Relaxed structures: Sr2MnO3Cl

Films of Sr2MnO3Cl with (100) faces were cut to different thicknesses. Each has the bulk's composition, and bare surfaces. The in-plane lattice was held at the bulk's, and all atoms relaxed.

Sr2MnO3Cl (P4/nmm), spin-polarized, relaxed in r2SCAN:
{"group": "P4/nmm", "origin": 2, "cell": {"a": 3.873, "c": 14.649}, "sites": [["Cl", "2c", 0.25, 0.25, 0.4232], ["Mn", "2c", 0.25, 0.25, 0.2092], ["O", "2c", 0.25, 0.25, 0.0748], ["O", "4f", 0.25, 0.75, 0.2285], ["Sr", "2c", 0.25, 0.25, 0.659], ["Sr", "2c", 0.25, 0.25, 0.9077]]}

Sr2MnO3Cl (P4/nmm), spin-polarized, relaxed in PBEsol:
{"group": "P4/nmm", "origin": 2, "cell": {"a": 3.853, "c": 14.402}, "sites": [["Cl", "2c", 0.25, 0.25, 0.4246], ["Mn", "2c", 0.25, 0.25, 0.2099], ["O", "2c", 0.25, 0.25, 0.0751], ["O", "4f", 0.25, 0.75, 0.229], ["Sr", "2c", 0.25, 0.25, 0.6575], ["Sr", "2c", 0.25, 0.25, 0.9062]]}

The (100) surface of Sr2MnO3Cl (P4/nmm), 3.9 Å film, spin-polarized, relaxed in r2SCAN:
14
Lattice="3.8728 0 0 0 14.655 0 0 0 14.9264" pbc="T T F"
Cl 1.936 7.682 5.877
O 0 11.609 5.944
Mn 1.936 11.839 6.166
O 1.936 13.7 6.687
Sr 1.936 1.444 6.907
O 0 3.772 7.175
Sr 0 9.394 7.274
Sr 1.936 5.261 7.652
O 1.936 10.883 7.752
Sr 0 13.211 8.019
O 0 0.955 8.239
Mn 0 2.816 8.761
O 1.936 3.046 8.983
Cl 0 6.973 9.049

The (100) surface of Sr2MnO3Cl (P4/nmm), 3.9 Å film, spin-polarized, relaxed in PBEsol:
14
Lattice="3.8525 0 0 0 14.4034 0 0 0 14.9264" pbc="T T F"
Cl 1.926 7.553 5.902
O 0 11.416 5.934
Mn 1.926 11.663 6.139
O 1.926 13.476 6.675
Sr 1.926 1.461 6.921
O 0 3.658 7.17
Sr 0 9.248 7.264
Sr 1.926 5.156 7.662
O 1.926 10.745 7.756
Sr 0 12.942 8.005
O 0 0.927 8.252
Mn 0 2.741 8.787
O 1.926 2.987 8.993
Cl 0 6.851 9.024

The (100) surface of Sr2MnO3Cl (P4/nmm), 5.8 Å film, spin-polarized, relaxed in r2SCAN:
21
Lattice="3.8728 0 0 0 14.655 0 0 0 16.8527" pbc="T T F"
Cl 1.936 7.988 6.341
O 0 3.374 6.479
Sr 1.936 5.032 6.5
O 0 11.501 6.496
Mn 1.936 11.816 6.577
Sr 1.936 1.362 6.721
O 1.936 13.655 6.744
O 0 1.17 8.426
Mn 0 3.232 8.426
O 1.936 3.422 8.426
Cl 0 6.058 8.426
Sr 0 9.517 8.426
O 1.936 11.056 8.426
Sr 0 13.286 8.426
Sr 1.936 1.362 10.132
O 1.936 13.655 10.108
Mn 1.936 11.816 10.276
O 0 3.374 10.373
Sr 1.936 5.032 10.353
O 0 11.501 10.357
Cl 1.936 7.988 10.512

The (100) surface of Sr2MnO3Cl (P4/nmm), 5.8 Å film, spin-polarized, relaxed in PBEsol:
21
Lattice="3.8525 0 0 0 14.4034 0 0 0 16.8527" pbc="T T F"
Cl 1.926 7.894 6.39
O 0 3.325 6.471
Sr 1.926 4.957 6.522
O 0 11.265 6.502
Mn 1.926 11.589 6.58
Sr 1.926 1.356 6.732
O 1.926 13.4 6.746
O 0 1.131 8.426
Mn 0 3.182 8.426
O 1.926 3.361 8.426
Cl 0 5.991 8.426
Sr 0 9.33 8.426
O 1.926 10.906 8.426
Sr 0 13.03 8.426
Sr 1.926 1.356 10.121
O 1.926 13.4 10.107
Sr 1.926 4.957 10.331
Mn 1.926 11.589 10.273
O 0 3.325 10.381
O 0 11.265 10.351
Cl 1.926 7.894 10.463

The (100) surface of Sr2MnO3Cl (P4/nmm), 7.7 Å film, spin-polarized, relaxed in r2SCAN:
28
Lattice="3.8728 0 0 0 14.655 0 0 0 18.7791" pbc="T T F"
Cl 1.936 8.067 6.194
O 0 11.766 6.199
Mn 1.936 12.106 6.293
O 0 3.53 6.732
O 1.936 13.845 6.721
Sr 1.936 1.583 6.914
Sr 1.936 5.137 6.857
Sr 0 9.703 7.842
O 1.936 11.289 8.166
Sr 0 13.351 8.366
O 0 1.201 8.504
Mn 0 3.284 8.684
O 1.936 3.466 8.693
Cl 0 6.127 8.792
Cl 1.936 8.528 9.987
O 0 11.189 10.086
Mn 1.936 11.371 10.095
O 1.936 13.454 10.275
Sr 1.936 1.304 10.413
O 0 3.366 10.613
Sr 1.936 4.952 10.938
Sr 0 9.518 11.922
Sr 0 13.072 11.865
O 1.936 11.125 12.047
O 0 0.81 12.058
Mn 0 2.549 12.486
O 1.936 2.889 12.58
Cl 0 6.588 12.585

The (100) surface of Sr2MnO3Cl (P4/nmm), 7.7 Å film, spin-polarized, relaxed in PBEsol:
28
Lattice="3.8525 0 0 0 14.4034 0 0 0 18.7791" pbc="T T F"
Cl 1.926 7.927 6.22
O 0 11.538 6.217
Mn 1.926 11.887 6.309
O 0 3.485 6.74
O 1.926 13.624 6.742
Sr 1.926 1.577 6.922
Sr 1.926 5.067 6.885
Sr 0 9.533 7.838
O 1.926 11.108 8.172
Sr 0 13.113 8.357
O 0 1.203 8.51
Mn 0 3.231 8.687
O 1.926 3.409 8.704
Cl 0 6.018 8.817
Cl 1.926 8.385 9.962
O 0 10.995 10.075
Mn 1.926 11.172 10.093
O 1.926 13.2 10.269
Sr 1.926 1.29 10.423
O 0 3.295 10.607
Sr 1.926 4.87 10.941
Sr 0 9.336 11.894
Sr 0 12.826 11.858
O 0 0.78 12.037
O 1.926 10.918 12.039
Mn 0 2.517 12.47
O 1.926 2.865 12.562
Cl 0 6.476 12.559

The (100) surface of Sr2MnO3Cl (P4/nmm), 9.6 Å film, spin-polarized, relaxed in r2SCAN:
35
Lattice="3.8728 0 0 0 14.655 0 0 0 20.7055" pbc="T T F"
Cl 1.936 8.094 6.239
O 0 11.547 6.442
O 0 3.401 6.492
Sr 1.936 5.015 6.524
Mn 1.936 11.874 6.516
Sr 1.936 1.338 6.822
O 1.936 13.646 6.823
Sr 0 9.555 8.164
O 0 1.137 8.44
Mn 0 3.189 8.418
O 1.936 3.425 8.42
Cl 0 6.179 8.401
O 1.936 11.156 8.421
Sr 0 13.205 8.549
Sr 1.936 1.337 10.353
O 0 3.421 10.353
Sr 1.936 5.092 10.353
Cl 1.936 8.401 10.353
O 0 11.17 10.353
Mn 1.936 11.359 10.353
O 1.936 13.484 10.353
Sr 0 13.205 12.157
O 0 1.137 12.266
Mn 0 3.189 12.287
O 1.936 3.425 12.286
Cl 0 6.179 12.305
O 1.936 11.156 12.284
Sr 0 9.555 12.542
Sr 1.936 1.338 13.883
O 1.936 13.646 13.883
O 0 3.401 14.214
Sr 1.936 5.015 14.182
Mn 1.936 11.874 14.19
O 0 11.547 14.264
Cl 1.936 8.094 14.467

The (100) surface of Sr2MnO3Cl (P4/nmm), 9.6 Å film, spin-polarized, relaxed in PBEsol:
35
Lattice="3.8525 0 0 0 14.4034 0 0 0 20.7055" pbc="T T F"
Cl 1.926 7.97 6.286
O 0 3.354 6.484
O 0 11.311 6.462
Mn 1.926 11.642 6.527
Sr 1.926 4.94 6.556
Sr 1.926 1.338 6.827
O 1.926 13.406 6.831
Sr 0 9.375 8.17
O 0 1.097 8.449
Mn 0 3.136 8.418
O 1.926 3.358 8.429
Cl 0 6.106 8.435
O 1.926 10.981 8.433
Sr 0 12.964 8.522
Sr 1.926 1.343 10.353
O 0 3.335 10.353
Sr 1.926 4.993 10.353
Cl 1.926 8.332 10.353
O 0 10.997 10.353
Mn 1.926 11.193 10.353
O 1.926 13.175 10.353
Sr 0 12.964 12.183
O 0 1.097 12.256
Mn 0 3.136 12.287
O 1.926 3.358 12.276
Cl 0 6.106 12.27
O 1.926 10.981 12.273
Sr 0 9.375 12.535
Sr 1.926 1.338 13.879
O 1.926 13.406 13.875
Sr 1.926 4.94 14.15
O 0 3.354 14.221
O 0 11.311 14.244
Mn 1.926 11.642 14.179
Cl 1.926 7.97 14.419
